Relaxed structures: Sc2CSe

Films of Sc2CSe with (11-20) faces were cut to different thicknesses. Each has the bulk's composition, and bare surfaces. Indices refer to the conventional cell of the ordered crystal (R3m). The in-plane lattice was held at the bulk's, and all atoms relaxed.

Sc2CSe (R3m), relaxed in PBE:
{"group": "R3m", "cell": {"a": 3.787, "c": 20.618}, "sites": [["C", "3a", 0, 0, 0.6226], ["Sc", "3a", 0, 0, 0.5223], ["Sc", "3a", 0, 0, 0.9849], ["Se", "3a", 0, 0, 0.1202]]}

The (11-20) surface of Sc2CSe (R3m), 5.7 Å film, relaxed in PBE:
12
Lattice="7.2121 0 0 -1.9882 6.2502 0 0 0 16.7867" pbc="T T F"
Se 3.609 2.501 6.199
Sc 1.265 6.123 6.399
Sc -0.895 3.251 6.776
C -0.5 5.283 6.765
Sc 0.445 0.015 8.393
C 0.165 2.312 8.393
Sc 2.133 3.063 8.393
Se 2.931 5.607 8.393
Sc -0.895 3.251 10.011
C -0.5 5.283 10.021
Sc 1.265 6.123 10.388
Se 3.609 2.501 10.588

The (11-20) surface of Sc2CSe (R3m), 7.6 Å film, relaxed in PBE:
16
Lattice="7.2121 0 0 -1.9882 6.2502 0 0 0 18.68" pbc="T T F"
Se 3.615 2.475 6.038
Sc 1.255 6.119 6.406
Sc -0.996 3.27 6.936
C -0.476 5.278 6.899
Sc 2.169 3.038 8.202
Sc 0.4 0.048 8.428
C 0.236 2.296 8.367
Se 2.879 5.602 8.419
Se 3.873 2.477 10.261
Sc -0.594 3.173 10.252
C -0.758 5.421 10.313
Sc 1.175 6.163 10.478
Sc -0.002 0.145 11.744
C 0.518 2.153 11.781
Sc 2.249 2.994 12.274
Se 2.621 5.6 12.643

The (11-20) surface of Sc2CSe (R3m), 9.5 Å film, relaxed in PBE:
20
Lattice="7.2121 0 0 -1.9882 6.2502 0 0 0 20.5734" pbc="T T F"
Se 3.662 2.444 5.997
Sc 1.251 6.106 6.321
C -0.491 5.379 6.931
Sc -1.037 3.375 7.029
Sc 2.185 2.96 8.158
Se 2.941 5.509 8.245
C 0.212 2.364 8.434
Sc 0.363 0.102 8.486
Se 3.734 2.363 10.287
Sc -0.671 3.186 10.287
C -0.754 5.417 10.287
Sc 1.235 5.994 10.287
Sc 0.363 0.102 12.088
C 0.212 2.364 12.139
Se 2.941 5.509 12.329
Sc 2.185 2.96 12.415
Sc -1.037 3.375 13.544
C -0.491 5.379 13.642
Sc 1.251 6.106 14.252
Se 3.662 2.444 14.576

The (11-20) surface of Sc2CSe (R3m), 11.4 Å film, relaxed in PBE:
24
Lattice="7.2121 0 0 -1.9882 6.2502 0 0 0 22.4667" pbc="T T F"
Se 4.743 2.192 6.478
Sc 1.549 6.248 6.49
C 1.901 0.172 7.708
Sc -1.131 4.126 7.921
Se 3.154 4.946 7.984
Sc 2.314 2.385 8.324
Sc -0.12 0.64 8.529
C 0.228 2.791 8.905
Sc 0.8 5.534 9.697
C -1.346 5.227 9.99
Se 3.643 1.741 10.506
Sc 6.097 3.062 10.693
Sc 5.103 6.188 11.774
Se 2.649 4.866 11.961
C -0.351 2.102 12.477
Sc 1.794 2.409 12.77
C -0.766 5.916 13.562
Sc -1.114 3.765 13.938
Sc 1.32 5.511 14.143
Sc -0.137 1.001 14.545
Se 4.148 1.821 14.483
C 0.907 3.297 14.759
Sc 2.543 3.123 15.977
Se 3.749 5.317 15.988
